Mg2Co3Ni3C2 (Pmmm)

This crystal was modelled from Mg2Co3Ni3C2 (P-4m2; itself made from MgCNi3 by substitution) by rearranging the Co and Ni atoms into a pattern of space group Pmmm.

Method
VASP relaxed the cell in LDA, with PBE PAW potentials (C, Mg, Co, Ni), a 520 eV cutoff, Gaussian smearing of 0.1 eV. A copy was also relaxed with the machine-learned potential MACE-MPA-0.

Computing times, on virtual CPUs of a shared server
Method | k-points | One run
LDA (VASP) | 9×9×4 | 2.4 min on 2 CPUs
MACE-MPA-0 | n/a | under 1 s on 1 CPU
One run is the wall time to compute the 10-atom cell from scratch, at fixed geometry with those k-points, plus any analysis of its bands, orbitals and charges, which differs between methods.

The density of states is a broadened average over interpolated bands, and can be 20% or more from the value at the Fermi level itself. The properties listed below are for a state with no moment on Co or Ni. The formation energy's elemental references include diamond-cubic C.

Structure
data_Mg2Co3Ni3C2
_symmetry_space_group_name_H-M 'Pmmm'
_symmetry_Int_Tables_number 47
_cell_length_a 3.71
_cell_length_b 3.758
_cell_length_c 7.35
_cell_angle_alpha 90
_cell_angle_beta 90
_cell_angle_gamma 90
loop_
_atom_site_label
_atom_site_fract_x
_atom_site_fract_y
_atom_site_fract_z
C1 0.5 0.5 0
C2 0.5 0.5 0.5
Mg1 0 0 0.2482
Co1 0.5 0.5 0.2519
Co2 0 0.5 0
Ni1 0.5 0 0.5
Ni2 0.5 0 0
Ni3 0 0.5 0.5

Properties
Property | LDA | MACE-MPA-0
Formation energy (eV/atom) | −0.194 | −0.106
Volume per atom (Å³) | 10.25 | 10.86
Bulk modulus (GPa) | n/a | 153
Density of states at E_F (states/eV per atom) | 0.58 | n/a

It has no band gap in LDA, and the states at the Fermi level are mainly Co d and Ni d.

Stability
At 0 K, MACE-MPA-0 finds no imaginary vibration in a supercell of 40 atoms.